Relaxed structures: TiO2

Biaxial strain was applied to TiO2 in the (0001) plane. Positive strain is tensile. The atoms and the rest of the lattice relaxed, so that the only stress is the imposed one.

TiO2 (P3121), -2% biaxial strain in the (0001) plane, relaxed in PBEsol (VASP):
{"group": "P3_121", "cell": {"a": 5.598, "c": 6.173}, "sites": [["O", "6c", 0.1617, 0.7408, 0.4634], ["Ti", "3a", 0, 0.4739, "2/3"]]}

TiO2 (P3121), -1% biaxial strain in the (0001) plane, relaxed in PBEsol (VASP):
{"group": "P3_121", "cell": {"a": 5.655, "c": 6.356}, "sites": [["O", "6c", 0.206, 0.7824, 0.4957], ["Ti", "3a", 0, 0.497, "2/3"]]}

TiO2 (P3121), +1% biaxial strain in the (0001) plane, relaxed in PBEsol (VASP):
{"group": "P3_121", "cell": {"a": 5.769, "c": 6.191}, "sites": [["O", "6c", 0.2105, 0.7837, 0.4978], ["Ti", "3a", 0, 0.4984, "2/3"]]}

TiO2 (P3121), +2% biaxial strain in the (0001) plane, relaxed in PBEsol (VASP):
{"group": "P3_121", "cell": {"a": 5.826, "c": 6.107}, "sites": [["O", "6c", 0.2132, 0.7848, 0.4992], ["Ti", "3a", 0, 0.4994, "2/3"]]}

TiO2 (P3121), +2% biaxial strain in the (0001) plane, other dimensions held, relaxed in PBEsol (VASP):
{"group": "P3_121", "cell": {"a": 5.826, "c": 6.273}, "sites": [["O", "6c", 0.2164, 0.7834, 0.5], ["Ti", "3a", 0, 0.5, "2/3"]]}
